Relaxed structures: TiRhCu

Films of TiRhCu with (110) faces were cut to different thicknesses. Each has the bulk's composition, and bare surfaces. The in-plane lattice was held at the bulk's, and all atoms relaxed.

The (110) surface of TiRhCu (I4mm), 4.4 Å film, relaxed in r2SCAN:
6
Lattice="4.4678 0 0 -2.2339 4.1326 0 0 0 15.2235" pbc="T T F"
Ti 2.234 0.027 6.498
Cu 2.234 2.767 6.512
Rh 0 1.239 6.661
Rh 2.234 1.239 8.563
Ti 0 0.027 8.726
Cu 0 2.767 8.711

The (110) surface of TiRhCu (I4mm), 4.4 Å film, relaxed in PBEsol:
6
Lattice="4.4468 0 0 -2.2234 4.1041 0 0 0 15.2235" pbc="T T F"
Ti 2.223 0.013 6.495
Cu 2.223 2.751 6.493
Rh 0 1.241 6.684
Rh 2.223 1.241 8.539
Ti 0 0.013 8.729
Cu 0 2.751 8.731

The (110) surface of TiRhCu (I4mm), 6.7 Å film, relaxed in r2SCAN:
9
Lattice="4.4678 0 0 -2.2339 4.1326 0 0 0 17.4469" pbc="T T F"
Ti 2.234 0.018 6.495
Cu 2.234 2.743 6.488
Rh 0 1.282 6.656
Ti 0 0.002 8.723
Rh 2.234 1.249 8.723
Cu 0 2.765 8.723
Rh 0 1.282 10.791
Ti 2.234 0.018 10.952
Cu 2.234 2.743 10.959

The (110) surface of TiRhCu (I4mm), 6.7 Å film, relaxed in PBEsol:
9
Lattice="4.4468 0 0 -2.2234 4.1041 0 0 0 17.4469" pbc="T T F"
Ti 2.223 0.015 6.496
Cu 2.223 2.719 6.487
Rh 0 1.279 6.676
Rh 2.223 1.248 8.723
Cu 0 2.755 8.723
Ti 2.223 4.091 8.723
Rh 0 1.279 10.77
Ti 2.223 0.015 10.951
Cu 2.223 2.719 10.96

The (110) surface of TiRhCu (I4mm), 8.9 Å film, relaxed in r2SCAN:
12
Lattice="4.4678 0 0 -2.2339 4.1326 0 0 0 19.6704" pbc="T T F"
Ti 2.234 0.019 6.474
Cu 2.234 2.749 6.467
Rh 0 1.294 6.657
Rh 2.234 1.269 8.704
Cu 0 2.747 8.737
Ti 2.234 4.123 8.711
Cu 2.234 2.747 10.934
Rh 0 1.269 10.967
Ti 0 4.123 10.959
Rh 2.234 1.294 13.013
Ti 0 0.019 13.196
Cu 0 2.749 13.204

The (110) surface of TiRhCu (I4mm), 8.9 Å film, relaxed in PBEsol:
12
Lattice="4.4468 0 0 -2.2234 4.1041 0 0 0 19.6704" pbc="T T F"
Ti 2.223 0.017 6.484
Cu 2.223 2.728 6.472
Rh 0 1.293 6.678
Rh 2.223 1.262 8.707
Cu 0 2.729 8.748
Ti 2.223 4.087 8.715
Cu 2.223 2.729 10.923
Rh 0 1.262 10.963
Ti 0 4.087 10.955
Rh 2.223 1.293 12.992
Ti 0 0.017 13.187
Cu 0 2.728 13.199

The (110) surface of TiRhCu (I4mm), 11.1 Å film, relaxed in r2SCAN:
15
Lattice="4.4678 0 0 -2.2339 4.1326 0 0 0 21.8939" pbc="T T F"
Ti 2.234 0.016 6.465
Cu 2.234 2.748 6.464
Rh 0 1.291 6.655
Rh 2.234 1.273 8.7
Cu 0 2.753 8.719
Ti 2.234 4.122 8.704
Rh 0 1.299 10.947
Cu 2.234 2.731 10.947
Ti 0 4.128 10.947
Rh 2.234 1.273 13.194
Cu 0 2.753 13.175
Ti 2.234 4.122 13.19
Rh 0 1.291 15.239
Ti 2.234 0.016 15.429
Cu 2.234 2.748 15.43

The (110) surface of TiRhCu (I4mm), 11.1 Å film, relaxed in PBEsol:
15
Lattice="4.4468 0 0 -2.2234 4.1041 0 0 0 21.8939" pbc="T T F"
Ti 2.223 0.016 6.48
Cu 2.223 2.728 6.474
Rh 0 1.292 6.68
Rh 2.223 1.266 8.708
Cu 0 2.736 8.737
Ti 2.223 4.085 8.714
Rh 0 1.286 10.947
Cu 2.223 2.709 10.947
Ti 0 4.098 10.947
Rh 2.223 1.266 13.186
Cu 0 2.736 13.157
Ti 2.223 4.085 13.18
Rh 0 1.292 15.214
Ti 2.223 0.016 15.414
Cu 2.223 2.728 15.42
